Relaxed structures: HfTa2C3

One point defect at a time was put into HfTa2C3: Ta-on-Hf antisite; Ta vacancy (site 1 of 3); Ta vacancy (site 2 of 3). The perfect cell has 48 atoms. Its lattice was held, and the atoms relaxed.

HfTa2C3 (P-3m1), relaxed in PBEsol (VASP):
{"group": "P-3m1", "cell": {"a": 3.172, "c": 15.6}, "sites": [["C", "2c", 0, 0, 0.2444], ["C", "2d", "1/3", "2/3", 0.4187], ["C", "2d", "1/3", "2/3", 0.9183], ["Hf", "2d", "1/3", "2/3", 0.6681], ["Ta", "1a", 0, 0, 0], ["Ta", "1b", 0, 0, 0.5], ["Ta", "2d", "1/3", "2/3", 0.1631]]}

A neutral Ta-on-Hf antisite in HfTa2C3 (P-3m1), 48-atom cell, relaxed in PBEsol (VASP):
{"group": "P3m1", "cell": {"a": 6.345, "c": 15.6}, "sites": [["C", "1a", 0, 0, 0.4193], ["C", "1a", 0, 0, 0.9178], ["C", "1b", "1/3", "2/3", 0.2446], ["C", "1b", "1/3", "2/3", 0.7553], ["C", "1c", "2/3", "1/3", 0.0814], ["C", "1c", "2/3", "1/3", 0.5817], ["C", "3d", 0.0004, 0.5002, 0.4194], ["C", "3d", 0.1646, 0.3293, 0.583], ["C", "3d", 0.1667, 0.3333, 0.0814], ["C", "3d", 0.3291, 0.1645, 0.754], ["C", "3d", 0.3334, 0.1667, 0.2446], ["C", "3d", 0.5003, 0.0007, 0.9176], ["Hf", "1c", "2/3", "1/3", 0.3322], ["Hf", "3d", 0.1666, 0.3333, 0.3325], ["Hf", "3d", 0.5, 0.0001, 0.6681], ["Ta", "1a", 0, 0, 0.163], ["Ta", "1a", 0, 0, 0.6676], ["Ta", "1b", "1/3", "2/3", 0.5018], ["Ta", "1b", "1/3", "2/3", 0.9999], ["Ta", "1c", "2/3", "1/3", 0.8351], ["Ta", "3d", 0.0003, 0.5001, 0.1633], ["Ta", "3d", 0.1664, 0.3327, 0.8362], ["Ta", "3d", 0.333, 0.1665, 0.9995], ["Ta", "3d", 0.333, 0.1665, 0.5006]]}

A neutral Ta vacancy (site 1 of 3) in HfTa2C3 (P-3m1), 48-atom cell, relaxed in PBEsol (VASP):
{"group": "P3m1", "cell": {"a": 6.345, "c": 15.6}, "sites": [["C", "1a", 0, 0, 0.4179], ["C", "1a", 0, 0, 0.9195], ["C", "1b", "1/3", "2/3", 0.2437], ["C", "1b", "1/3", "2/3", 0.7561], ["C", "1c", "2/3", "1/3", 0.0824], ["C", "1c", "2/3", "1/3", 0.581], ["C", "3d", 0.0014, 0.5007, 0.4184], ["C", "3d", 0.1668, 0.3336, 0.5807], ["C", "3d", 0.1703, 0.3405, 0.0798], ["C", "3d", 0.3336, 0.1668, 0.756], ["C", "3d", 0.3441, 0.1721, 0.2452], ["C", "3d", 0.5007, 0.0015, 0.9191], ["Hf", "1a", 0, 0, 0.6684], ["Hf", "1c", "2/3", "1/3", 0.3338], ["Hf", "3d", 0.1648, 0.3296, 0.3274], ["Hf", "3d", 0.5001, 0.0003, 0.6684], ["Ta", "1b", "1/3", "2/3", 0.499], ["Ta", "1b", "1/3", "2/3", 0.9968], ["Ta", "1c", "2/3", "1/3", 0.8381], ["Ta", "3d", 0.1659, 0.3319, 0.8364], ["Ta", "3d", 0.3263, 0.1632, 0.0043], ["Ta", "3d", 0.3322, 0.1661, 0.4996], ["Ta", "3d", 0.5018, 0.0036, 0.1648]]}

A neutral Ta vacancy (site 2 of 3) in HfTa2C3 (P-3m1), 48-atom cell, relaxed in PBEsol (VASP):
{"group": "P-3m1", "cell": {"a": 6.345, "c": 15.6}, "sites": [["C", "2c", 0, 0, 0.2433], ["C", "2d", "1/3", "2/3", 0.0812], ["C", "2d", "1/3", "2/3", 0.5813], ["C", "6i", 0.0004, 0.5002, 0.2437], ["C", "6i", 0.1668, 0.3337, 0.4183], ["C", "6i", 0.1699, 0.3398, 0.9173], ["Hf", "2d", "1/3", "2/3", 0.3305], ["Hf", "6i", 0.1662, 0.3324, 0.6681], ["Ta", "1b", 0, 0, 0.5], ["Ta", "2d", "1/3", "2/3", 0.8329], ["Ta", "3e", 0, 0.5, 0], ["Ta", "3f", 0, 0.5, 0.5], ["Ta", "6i", 0.1637, 0.3273, 0.159]]}
